Relaxed structures: Hg3ZnSe2Te2

In Hg3ZnSe2Te2, every Zn atom was replaced by Mg or Cd. Each began in the structure of Hg3ZnSe2Te2, and the atoms and the lattice relaxed within its symmetry.

Hg3ZnSe2Te2 (R3m), relaxed in PBEsol (VASP):
{"group": "R3m", "cell": {"a": 4.39, "c": 43.293}, "sites": [["Hg", "3a", 0, 0, 0.0057], ["Hg", "3a", 0, 0, 0.248], ["Hg", "3a", 0, 0, 0.5004], ["Se", "3a", 0, 0, 0.0668], ["Se", "3a", 0, 0, 0.5611], ["Te", "3a", 0, 0, 0.3128], ["Te", "3a", 0, 0, 0.808], ["Zn", "3a", 0, 0, 0.7472]]}

Hg3ZnSe2Te2 (R3m), relaxed in BEEF-vdW (VASP):
{"group": "R3m", "cell": {"a": 4.527, "c": 44.722}, "sites": [["Hg", "3a", 0, 0, 0.0057], ["Hg", "3a", 0, 0, 0.2481], ["Hg", "3a", 0, 0, 0.5002], ["Se", "3a", 0, 0, 0.0668], ["Se", "3a", 0, 0, 0.5609], ["Te", "3a", 0, 0, 0.3128], ["Te", "3a", 0, 0, 0.8079], ["Zn", "3a", 0, 0, 0.7477]]}

Hg3MgSe2Te2 (R3m), relaxed in PBEsol (VASP):
{"group": "R3m", "cell": {"a": 4.46, "c": 43.392}, "sites": [["Hg", "3a", 0, 0, 0.0038], ["Hg", "3a", 0, 0, 0.2475], ["Hg", "3a", 0, 0, 0.5014], ["Mg", "3a", 0, 0, 0.7459], ["Se", "3a", 0, 0, 0.0655], ["Se", "3a", 0, 0, 0.5625], ["Te", "3a", 0, 0, 0.3128], ["Te", "3a", 0, 0, 0.8106]]}

Hg3MgSe2Te2 (R3m), relaxed in BEEF-vdW (VASP):
{"group": "R3m", "cell": {"a": 4.574, "c": 44.847}, "sites": [["Hg", "3a", 0, 0, 0.499], ["Hg", "3a", 0, 0, 0.7523], ["Hg", "3a", 0, 0, 0.9956], ["Mg", "3a", 0, 0, 0.2538], ["Se", "3a", 0, 0, 0.438], ["Se", "3a", 0, 0, 0.9339], ["Te", "3a", 0, 0, 0.1902], ["Te", "3a", 0, 0, 0.6871]]}

Hg3CdSe2Te2 (R3m), relaxed in r2SCAN (VASP):
{"group": "R3m", "cell": {"a": 4.513, "c": 44.133}, "sites": [["Cd", "3a", 0, 0, 0.2527], ["Hg", "3a", 0, 0, 0.4978], ["Hg", "3a", 0, 0, 0.7523], ["Hg", "3a", 0, 0, 0.9974], ["Se", "3a", 0, 0, 0.4373], ["Se", "3a", 0, 0, 0.9365], ["Te", "3a", 0, 0, 0.1882], ["Te", "3a", 0, 0, 0.6878]]}

Hg3CdSe2Te2 (R3m), relaxed in PBEsol (VASP):
{"group": "R3m", "cell": {"a": 4.475, "c": 43.76}, "sites": [["Cd", "3a", 0, 0, 0.7473], ["Hg", "3a", 0, 0, 0.0026], ["Hg", "3a", 0, 0, 0.2477], ["Hg", "3a", 0, 0, 0.5022], ["Se", "3a", 0, 0, 0.0634], ["Se", "3a", 0, 0, 0.5627], ["Te", "3a", 0, 0, 0.3122], ["Te", "3a", 0, 0, 0.8118]]}

Hg3CdSe2Te2 (R3m), relaxed in BEEF-vdW (VASP):
{"group": "R3m", "cell": {"a": 4.617, "c": 45.187}, "sites": [["Cd", "3a", 0, 0, 0.2526], ["Hg", "3a", 0, 0, 0.498], ["Hg", "3a", 0, 0, 0.7523], ["Hg", "3a", 0, 0, 0.9973], ["Se", "3a", 0, 0, 0.4375], ["Se", "3a", 0, 0, 0.9364], ["Te", "3a", 0, 0, 0.1884], ["Te", "3a", 0, 0, 0.6877]]}

Hg3CdSe2Te2 (R3m), held on the lattice of Hg3ZnSe2Te2, relaxed in r2SCAN (VASP):
{"group": "R3m", "cell": {"a": 4.422, "c": 43.685}, "sites": [["Cd", "3a", 0, 0, 0.7473], ["Hg", "3a", 0, 0, 0.0029], ["Hg", "3a", 0, 0, 0.2478], ["Hg", "3a", 0, 0, 0.5025], ["Se", "3a", 0, 0, 0.0634], ["Se", "3a", 0, 0, 0.5627], ["Te", "3a", 0, 0, 0.3119], ["Te", "3a", 0, 0, 0.8114]]}

Hg3CdSe2Te2 (R3m), held on the lattice of Hg3ZnSe2Te2, relaxed in PBEsol (VASP):
{"group": "R3m", "cell": {"a": 4.39, "c": 43.293}, "sites": [["Cd", "3a", 0, 0, 0.7473], ["Hg", "3a", 0, 0, 0.003], ["Hg", "3a", 0, 0, 0.2477], ["Hg", "3a", 0, 0, 0.5024], ["Se", "3a", 0, 0, 0.0635], ["Se", "3a", 0, 0, 0.5627], ["Te", "3a", 0, 0, 0.3119], ["Te", "3a", 0, 0, 0.8114]]}

Hg3CdSe2Te2 (R3m), held on the lattice of Hg3ZnSe2Te2, relaxed in BEEF-vdW (VASP):
{"group": "R3m", "cell": {"a": 4.527, "c": 44.72}, "sites": [["Cd", "3a", 0, 0, 0.7474], ["Hg", "3a", 0, 0, 0.003], ["Hg", "3a", 0, 0, 0.2478], ["Hg", "3a", 0, 0, 0.5023], ["Se", "3a", 0, 0, 0.0636], ["Se", "3a", 0, 0, 0.5625], ["Te", "3a", 0, 0, 0.312], ["Te", "3a", 0, 0, 0.8113]]}
